Relaxed structures: MgHgSi2O6

In MgHgSi2O6, a fraction x of the O atoms was replaced by S. Every composition used one cell of 10 atoms with 6 of these sites, and the atoms and the lattice relaxed.

MgHgSi2O6 (R3), relaxed in PBEsol (VASP):
{"group": "R3", "cell": {"a": 4.863, "c": 14.482}, "sites": [["Hg", "3a", 0, 0, 0.3742], ["Mg", "3a", 0, 0, 0.6378], ["O", "9b", 0.0085, 0.4211, 0.4283], ["O", "9b", 0.033, 0.6938, 0.9002], ["Si", "3a", 0, 0, 0.1627], ["Si", "3a", 0, 0, 0.8398]]}
